Relaxed structures: TaNbCo4

The Nb and Ta atoms of TaNbCo4 were arranged in different patterns on the sites that they share. All patterns used one cell of 24 atoms with 8 of these sites, and the atoms and the lattice relaxed.

TaNbCo4 (P63mc), spin-polarized, relaxed in r2SCAN:
{"group": "P6_3mc", "cell": {"a": 4.784, "c": 7.862}, "sites": [["Co", "2a", 0, 0, 0.5], ["Co", "6c", 0.1695, 0.339, 0.25], ["Nb", "2b", "1/3", "2/3", 0.9404], ["Ta", "2b", "1/3", "2/3", 0.5596]]}

TaNbCo4 (P63mc), spin-polarized, relaxed in PBEsol:
{"group": "P6_3mc", "cell": {"a": 4.703, "c": 7.659}, "sites": [["Co", "2a", 0, 0, 0.4991], ["Co", "6c", 0.1679, 0.3359, 0.7498], ["Nb", "2b", "1/3", "2/3", 0.0662], ["Ta", "2b", "1/3", "2/3", 0.4353]]}

TaNbCo4 (P-6m2), spin-polarized, relaxed in r2SCAN:
{"group": "P-6m2", "cell": {"a": 4.784, "c": 15.721}, "sites": [["Co", "2g", 0, 0, 0.1248], ["Co", "2g", 0, 0, 0.3748], ["Co", "3j", 0.1697, 0.3394, 0], ["Co", "3k", 0.1694, 0.3387, 0.5], ["Co", "6n", 0.339, 0.1695, 0.2499], ["Nb", "2h", "1/3", "2/3", 0.3448], ["Nb", "2i", "2/3", "1/3", 0.0955], ["Ta", "2h", "1/3", "2/3", 0.1542], ["Ta", "2i", "2/3", "1/3", 0.405]]}

TaNbCo4 (P-6m2), spin-polarized, relaxed in PBEsol:
{"group": "P-6m2", "cell": {"a": 4.704, "c": 15.314}, "sites": [["Co", "2g", 0, 0, 0.1252], ["Co", "2g", 0, 0, 0.3752], ["Co", "3j", 0.168, 0.336, 0], ["Co", "3k", 0.168, 0.3361, 0.5], ["Co", "6n", 0.336, 0.168, 0.2499], ["Nb", "2h", "1/3", "2/3", 0.3417], ["Nb", "2i", "2/3", "1/3", 0.0919], ["Ta", "2h", "1/3", "2/3", 0.157], ["Ta", "2i", "2/3", "1/3", 0.4073]]}

TaNbCo4 (P-3m1), P-3m1 order with 62% unlike pairs, spin-polarized, relaxed in r2SCAN:
{"group": "P-3m1", "cell": {"a": 4.788, "c": 15.657}, "sites": [["Co", "1a", 0, 0, 0], ["Co", "1b", 0, 0, 0.5], ["Co", "2c", 0, 0, 0.2485], ["Co", "6i", 0.1693, 0.3387, 0.3741], ["Co", "6i", 0.17, 0.3401, 0.8761], ["Nb", "2d", "1/3", "2/3", 0.2195], ["Nb", "2d", "1/3", "2/3", 0.53], ["Ta", "2d", "1/3", "2/3", 0.0289], ["Ta", "2d", "1/3", "2/3", 0.7217]]}

TaNbCo4 (P-3m1), P-3m1 order with 62% unlike pairs, spin-polarized, relaxed in PBEsol:
{"group": "P-3m1", "cell": {"a": 4.705, "c": 15.313}, "sites": [["Co", "1a", 0, 0, 0], ["Co", "1b", 0, 0, 0.5], ["Co", "2c", 0, 0, 0.2496], ["Co", "6i", 0.1679, 0.3358, 0.3744], ["Co", "6i", 0.1682, 0.3363, 0.8756], ["Nb", "2d", "1/3", "2/3", 0.2175], ["Nb", "2d", "1/3", "2/3", 0.5319], ["Ta", "2d", "1/3", "2/3", 0.0332], ["Ta", "2d", "1/3", "2/3", 0.7171]]}

TaNbCo4 (P-3m1), P-3m1 order with 38% unlike pairs, spin-polarized, relaxed in r2SCAN:
{"group": "P-3m1", "cell": {"a": 4.788, "c": 15.645}, "sites": [["Co", "1a", 0, 0, 0], ["Co", "1b", 0, 0, 0.5], ["Co", "2c", 0, 0, 0.2514], ["Co", "6i", 0.1695, 0.3389, 0.8741], ["Co", "6i", 0.17, 0.34, 0.3761], ["Nb", "2d", "1/3", "2/3", 0.029], ["Nb", "2d", "1/3", "2/3", 0.2213], ["Ta", "2d", "1/3", "2/3", 0.5298], ["Ta", "2d", "1/3", "2/3", 0.7202]]}

TaNbCo4 (P-3m1), P-3m1 order with 38% unlike pairs, spin-polarized, relaxed in PBEsol:
{"group": "P-3m1", "cell": {"a": 4.704, "c": 15.316}, "sites": [["Co", "1a", 0, 0, 0], ["Co", "1b", 0, 0, 0.5], ["Co", "2c", 0, 0, 0.2508], ["Co", "6i", 0.1678, 0.3357, 0.8745], ["Co", "6i", 0.1682, 0.3364, 0.3754], ["Nb", "2d", "1/3", "2/3", 0.0316], ["Nb", "2d", "1/3", "2/3", 0.216], ["Ta", "2d", "1/3", "2/3", 0.5335], ["Ta", "2d", "1/3", "2/3", 0.7185]]}
